Ba6MnBi5 (Pmmn)

The starting structure is that of K6ZnBi5 (Pmmn), with Zn replaced by Mn, and K replaced by Ba.

Method
VASP relaxed the atoms and the lattice in PBE, with PBE PAW potentials (Mn_pv, Ba_sv_GW, Bi), a 520 eV cutoff, Gaussian smearing of 0.1 eV and 5×2×2 k-points along the computed cell's own vectors. The spins are collinear and spin–orbit coupling is left out, so no moment has an orbital part. An atom's moment is the part within a sphere round it, so the atoms' moments needn't add up to the cell's. In a test, such moments on V to Ni lay typically 0.2 to 0.4 μB from measured ordered moments. In a test, a search of spin orders like the one below ended with antiparallel spins for three in four known antiferromagnets, and with parallel ones for seven in eight ferromagnets.

Computing times, on virtual CPUs of a shared Intel Xeon server
Method | k-points | Work | Runs | Total CPU time
PBE (VASP) | 5×2×2 | 1 cell of 24 atoms, relaxed | 5 | 9.9 h
A total includes any relaxation, mostly from another method's geometry, and further runs for band edges, spin states, other properties or references, whose cells and meshes can differ.

The atoms moved far, or the cell changed much in shape, as it relaxed. So its bonds may not be those of the starting structure. The PBE formation energy is against the pure elements, each relaxed by the same method, and has no fitted corrections. In a test on known compounds, such values lay typically 0.05 eV per atom from measured enthalpies, and over 0.18 in one case of ten. It doesn't show whether the crystal is stable against other compounds.

Structure
The crystal is orthorhombic (Pmmn). Its 24-atom cell in JSON:
{"lattice_angstrom": [[4.9218, 0.0, 0.0], [0.0, 15.6689, 0.0], [0.0, 0.0, 13.2023]], "species": ["Mn", "Mn", "Ba", "Ba", "Ba", "Ba", "Ba", "Ba", "Ba", "Ba", "Ba", "Ba", "Ba", "Ba", "Bi", "Bi", "Bi", "Bi", "Bi", "Bi", "Bi", "Bi", "Bi", "Bi"], "fractional": [[0.0, 0.5, 0.0534], [0.5, 0.0, 0.9466], [0.0, 0.862, 0.0451], [0.0, 0.138, 0.0451], [0.5, 0.638, 0.9549], [0.5, 0.362, 0.9549], [0.5, 0.7393, 0.3357], [0.5, 0.2607, 0.3357], [0.0, 0.7607, 0.6643], [0.0, 0.2393, 0.6643], [0.5, 0.5, 0.6272], [0.0, 0.0, 0.3728], [0.5, 0.5, 0.2723], [0.0, 0.0, 0.7277], [0.0, 0.3443, 0.1558], [0.0, 0.6557, 0.1558], [0.5, 0.1557, 0.8442], [0.5, 0.8443, 0.8442], [0.0, 0.3962, 0.4697], [0.0, 0.6038, 0.4697], [0.5, 0.1038, 0.5303], [0.5, 0.8962, 0.5303], [0.0, 0.5, 0.8349], [0.5, 0.0, 0.1651]]}

Spin moments in μB, in the same order of atoms:
PBE: 3.85 3.85 0.00 0.00 0.00 0.00 0.01 0.01 0.01 0.01 0.00 0.00 0.00 0.00 0.01 0.01 0.01 0.01 0.00 0.00 0.00 0.00 −0.01 −0.01

Results
Property | Method and value
Net spin moment of the 24-atom cell | PBE gives 8.68 μB
Formation energy | PBE gives −0.708 eV/atom
Volume | PBE gives 42.42 Å³ per atom

In PBE the state given has parallel spins, and no gap or one of under 0.1 eV. Its spins started with sizes of 4 μB on Mn. The crystal was first relaxed from a start with parallel spins, and one other pattern of signs was then tried at that geometry. The first state is the one given. The other had antiparallel spins that cancel, and lay 2 meV per atom of Mn above it. So small a difference leaves the true order open. The relaxation kept the symmetry of the atoms and their starting spins. Any distortions of under 0.02 Å were then averaged out.